Relaxed structures: Ga2Al2N3P

In Ga2Al2N3P, every P atom was replaced by As or Sb. Each began in the structure of Ga2Al2N3P, and the atoms and the lattice relaxed within its symmetry.

Ga2Al2N3As (P3m1), relaxed in PBE (VASP):
{"group": "P3m1", "cell": {"a": 3.321, "c": 11.382}, "sites": [["Al", "1a", 0, 0, 0.2659], ["Al", "1a", 0, 0, 0.7065], ["As", "1a", 0, 0, 0.9273], ["Ga", "1c", "2/3", "1/3", 0.0453], ["Ga", "1c", "2/3", "1/3", 0.4869], ["N", "1a", 0, 0, 0.4341], ["N", "1c", "2/3", "1/3", 0.2201], ["N", "1c", "2/3", "1/3", 0.6639]]}

Ga2Al2N3As (P3m1), held on the lattice of Ga2Al2N3P, relaxed in PBE (VASP):
{"group": "P3m1", "cell": {"a": 3.319, "c": 11.046}, "sites": [["Al", "1a", 0, 0, 0.2649], ["Al", "1a", 0, 0, 0.705], ["As", "1a", 0, 0, 0.9266], ["Ga", "1c", "2/3", "1/3", 0.0443], ["Ga", "1c", "2/3", "1/3", 0.4861], ["N", "1a", 0, 0, 0.4361], ["N", "1c", "2/3", "1/3", 0.2215], ["N", "1c", "2/3", "1/3", 0.6655]]}
